Relaxed structures: PrAg2Si2

In PrAg2Si2, every Ag atom was replaced by Fe, Co or Ru. Each began in the structure of PrAg2Si2, and the atoms and the lattice relaxed within its symmetry.

PrCo2Si2 (I4/mmm), spin-polarized, relaxed in PBE (VASP):
{"group": "I4/mmm", "cell": {"a": 3.927, "c": 9.924}, "sites": [["Co", "4d", 0, 0.5, 0.25], ["Pr", "2a", 0, 0, 0], ["Si", "4e", 0, 0, 0.3684]]}

PrRu2Si2 (I4/mmm), spin-polarized, relaxed in PBE (VASP):
{"group": "I4/mmm", "cell": {"a": 4.207, "c": 9.75}, "sites": [["Pr", "2a", 0, 0, 0], ["Ru", "4d", 0, 0.5, 0.25], ["Si", "4e", 0, 0, 0.3662]]}

PrCo2Si2 (I4/mmm), held on the lattice of PrAg2Si2, spin-polarized, relaxed in PBE (VASP):
{"group": "I4/mmm", "cell": {"a": 4.25, "c": 10.77}, "sites": [["Co", "4d", 0, 0.5, 0.25], ["Pr", "2a", 0, 0, 0], ["Si", "4e", 0, 0, 0.345]]}
